Relaxed structures: NbSn3S2Se6

A uniaxial stress strained NbSn3S2Se6 along [001]. Positive strain is tensile. Indices refer to the conventional cell of the ordered crystal (P2/m). The atoms and the rest of the lattice relaxed, so that the only stress is the imposed one.

NbSn3S2Se6 (P2/m), relaxed in r2SCAN+rVV10 (VASP):
{"group": "P2/m", "cell": {"a": 6.106, "b": 3.697, "c": 13.278, "beta": 90.11}, "sites": [["Nb", "1f", 0, 0.5, 0.5], ["S", "2n", 0.2381, 0.5, 0.8362], ["Se", "2m", 0.2517, 0, 0.5816], ["Se", "2m", 0.2622, 0, 0.082], ["Se", "2n", 0.2495, 0.5, 0.3429], ["Sn", "1b", 0, 0.5, 0], ["Sn", "2m", 0.0055, 0, 0.7538]]}

NbSn3S2Se6 (P2/m), -0.5% uniaxial strain along [001], relaxed in r2SCAN+rVV10 (VASP):
{"group": "P2/m", "cell": {"a": 6.119, "b": 3.701, "c": 13.212, "beta": 90.17}, "sites": [["Nb", "1f", 0, 0.5, 0.5], ["S", "2n", 0.238, 0.5, 0.8363], ["Se", "2m", 0.2517, 0, 0.5817], ["Se", "2m", 0.2621, 0, 0.082], ["Se", "2n", 0.2498, 0.5, 0.3428], ["Sn", "1b", 0, 0.5, 0], ["Sn", "2m", 0.0055, 0, 0.7537]]}

NbSn3S2Se6 (P2/m), -0.5% uniaxial strain along [001], relaxed in rev-vdW-DF2 (VASP):
{"group": "P2/m", "cell": {"a": 6.0, "b": 3.715, "c": 13.34, "beta": 90.16}, "sites": [["Nb", "1f", 0, 0.5, 0.5], ["S", "2n", 0.2473, 0.5, 0.8366], ["Se", "2m", 0.2584, 0, 0.5801], ["Se", "2m", 0.2708, 0, 0.0825], ["Se", "2n", 0.2571, 0.5, 0.3454], ["Sn", "1b", 0, 0.5, 0], ["Sn", "2m", 0.0071, 0, 0.7537]]}

NbSn3S2Se6 (P2/m), -1% uniaxial strain along [001], relaxed in r2SCAN+rVV10 (VASP):
{"group": "P2/m", "cell": {"a": 6.132, "b": 3.705, "c": 13.145, "beta": 90.26}, "sites": [["Nb", "1f", 0, 0.5, 0.5], ["S", "2n", 0.2378, 0.5, 0.8363], ["Se", "2m", 0.2517, 0, 0.5818], ["Se", "2m", 0.262, 0, 0.0821], ["Se", "2n", 0.2501, 0.5, 0.3428], ["Sn", "1b", 0, 0.5, 0], ["Sn", "2m", 0.0054, 0, 0.7536]]}

NbSn3S2Se6 (P2/m), -1% uniaxial strain along [001], relaxed in rev-vdW-DF2 (VASP):
{"group": "P2/m", "cell": {"a": 6.013, "b": 3.719, "c": 13.273, "beta": 90.22}, "sites": [["Nb", "1f", 0, 0.5, 0.5], ["S", "2n", 0.2472, 0.5, 0.8366], ["Se", "2m", 0.2584, 0, 0.5801], ["Se", "2m", 0.2705, 0, 0.0825], ["Se", "2n", 0.2572, 0.5, 0.3452], ["Sn", "1b", 0, 0.5, 0], ["Sn", "2m", 0.0073, 0, 0.7536]]}

NbSn3S2Se6 (P2/m), -1.5% uniaxial strain along [001], relaxed in r2SCAN+rVV10 (VASP):
{"group": "P2/m", "cell": {"a": 6.142, "b": 3.709, "c": 13.079, "beta": 90.33}, "sites": [["Nb", "1f", 0, 0.5, 0.5], ["S", "2n", 0.2377, 0.5, 0.8364], ["Se", "2m", 0.2517, 0, 0.5819], ["Se", "2m", 0.2619, 0, 0.0822], ["Se", "2n", 0.2504, 0.5, 0.3427], ["Sn", "1b", 0, 0.5, 0], ["Sn", "2m", 0.0054, 0, 0.7536]]}

NbSn3S2Se6 (P2/m), -1.5% uniaxial strain along [001], relaxed in rev-vdW-DF2 (VASP):
{"group": "P2/m", "cell": {"a": 6.027, "b": 3.723, "c": 13.206, "beta": 90.29}, "sites": [["Nb", "1f", 0, 0.5, 0.5], ["S", "2n", 0.2471, 0.5, 0.8367], ["Se", "2m", 0.2584, 0, 0.5802], ["Se", "2m", 0.2703, 0, 0.0826], ["Se", "2n", 0.2573, 0.5, 0.345], ["Sn", "1b", 0, 0.5, 0], ["Sn", "2m", 0.0075, 0, 0.7535]]}

NbSn3S2Se6 (P2/m), -1.5% uniaxial strain along [001], other dimensions held, relaxed in r2SCAN+rVV10 (VASP):
{"group": "P2/m", "cell": {"a": 6.11, "b": 3.697, "c": 13.079, "beta": 90.12}, "sites": [["Nb", "1f", 0, 0.5, 0.5], ["S", "2n", 0.2395, 0.5, 0.8361], ["Se", "2m", 0.2535, 0, 0.5815], ["Se", "2m", 0.2632, 0, 0.0819], ["Se", "2n", 0.2516, 0.5, 0.3422], ["Sn", "1b", 0, 0.5, 0], ["Sn", "2m", 0.0059, 0, 0.7535]]}

NbSn3S2Se6 (P2/m), -1.5% uniaxial strain along [001], other dimensions held, relaxed in rev-vdW-DF2 (VASP):
{"group": "P2/m", "cell": {"a": 5.985, "b": 3.712, "c": 13.206, "beta": 90.09}, "sites": [["Nb", "1f", 0, 0.5, 0.5], ["S", "2n", 0.2491, 0.5, 0.8363], ["Se", "2m", 0.2604, 0, 0.5799], ["Se", "2m", 0.2722, 0, 0.0824], ["Se", "2n", 0.2591, 0.5, 0.3446], ["Sn", "1b", 0, 0.5, 0], ["Sn", "2m", 0.0076, 0, 0.7535]]}
